Relaxed structures: Mo2SSe3

Biaxial strain was applied to a sheet of Mo2SSe3 in its plane. Positive strain is tensile. Only the atoms relaxed in the strained cells.

A sheet of Mo2SSe3, relaxed in rSCAN (GPAW):
6
Lattice="5.6731 0 0 0 3.2772 0 0 0 16.4113" pbc="T T F"
Se 3.301 0 6.524
Se 0.467 1.639 6.561
Mo 5.175 0 8.216
Mo 2.375 1.639 8.212
S 3.301 0 9.716
Se 0.468 1.639 9.884

A sheet of Mo2SSe3, -1.5% biaxial strain in its plane, relaxed in r2SCAN (VASP):
6
Lattice="5.6007 0 0 0 3.2352 0 0 0 16.4113" pbc="T T F"
Se 3.259 0 6.507
Se 0.461 1.618 6.541
Mo 5.111 0 8.216
Mo 2.343 1.618 8.212
S 3.259 0 9.732
Se 0.462 1.618 9.904

A sheet of Mo2SSe3, -1.5% biaxial strain in its plane, relaxed in PBEsol (GPAW):
6
Lattice="5.5141 0 0 0 3.1855 0 0 0 16.4113" pbc="T T F"
Se 3.208 0 6.499
Se 0.454 1.593 6.529
Mo 5.034 0 8.216
Mo 2.305 1.593 8.214
S 3.209 0 9.742
Se 0.455 1.593 9.913

A sheet of Mo2SSe3, -1.5% biaxial strain in its plane, relaxed in rSCAN (GPAW):
6
Lattice="5.588 0 0 0 3.2281 0 0 0 16.4113" pbc="T T F"
Se 3.252 0 6.509
Se 0.46 1.614 6.542
Mo 5.1 0 8.216
Mo 2.337 1.614 8.212
S 3.251 0 9.731
Se 0.461 1.614 9.902

A sheet of Mo2SSe3, -0.75% biaxial strain in its plane, relaxed in r2SCAN (VASP):
6
Lattice="5.6433 0 0 0 3.2598 0 0 0 16.4113" pbc="T T F"
Se 3.284 0 6.515
Se 0.465 1.63 6.55
Mo 5.149 0 8.216
Mo 2.362 1.63 8.212
S 3.284 0 9.724
Se 0.466 1.63 9.895

A sheet of Mo2SSe3, -0.75% biaxial strain in its plane, relaxed in PBEsol (GPAW):
6
Lattice="5.5561 0 0 0 3.2097 0 0 0 16.4113" pbc="T T F"
Se 3.233 0 6.508
Se 0.458 1.605 6.539
Mo 5.071 0 8.216
Mo 2.324 1.605 8.214
S 3.233 0 9.734
Se 0.458 1.605 9.903

A sheet of Mo2SSe3, -0.75% biaxial strain in its plane, relaxed in rSCAN (GPAW):
6
Lattice="5.6305 0 0 0 3.2526 0 0 0 16.4113" pbc="T T F"
Se 3.276 0 6.517
Se 0.464 1.626 6.552
Mo 5.138 0 8.216
Mo 2.356 1.626 8.212
S 3.276 0 9.723
Se 0.465 1.626 9.893

A sheet of Mo2SSe3, +0.75% biaxial strain in its plane, relaxed in r2SCAN (VASP):
6
Lattice="5.7286 0 0 0 3.3091 0 0 0 16.4113" pbc="T T F"
Se 3.333 0 6.529
Se 0.472 1.655 6.569
Mo 5.224 0 8.216
Mo 2.4 1.655 8.212
S 3.333 0 9.709
Se 0.473 1.655 9.878

A sheet of Mo2SSe3, +0.75% biaxial strain in its plane, relaxed in rSCAN (GPAW):
6
Lattice="5.7156 0 0 0 3.3018 0 0 0 16.4113" pbc="T T F"
Se 3.326 0 6.532
Se 0.471 1.651 6.57
Mo 5.213 0 8.216
Mo 2.394 1.651 8.212
S 3.326 0 9.708
Se 0.472 1.651 9.876

A sheet of Mo2SSe3, +1.5% biaxial strain in its plane, relaxed in r2SCAN (VASP):
6
Lattice="5.7712 0 0 0 3.3337 0 0 0 16.4113" pbc="T T F"
Se 3.358 0 6.537
Se 0.475 1.667 6.577
Mo 5.262 0 8.216
Mo 2.419 1.667 8.212
S 3.358 0 9.702
Se 0.476 1.667 9.869

A sheet of Mo2SSe3, +1.5% biaxial strain in its plane, relaxed in rSCAN (GPAW):
6
Lattice="5.7582 0 0 0 3.3264 0 0 0 16.4113" pbc="T T F"
Se 3.35 0 6.539
Se 0.474 1.663 6.579
Mo 5.251 0 8.216
Mo 2.413 1.663 8.212
S 3.351 0 9.701
Se 0.475 1.663 9.867
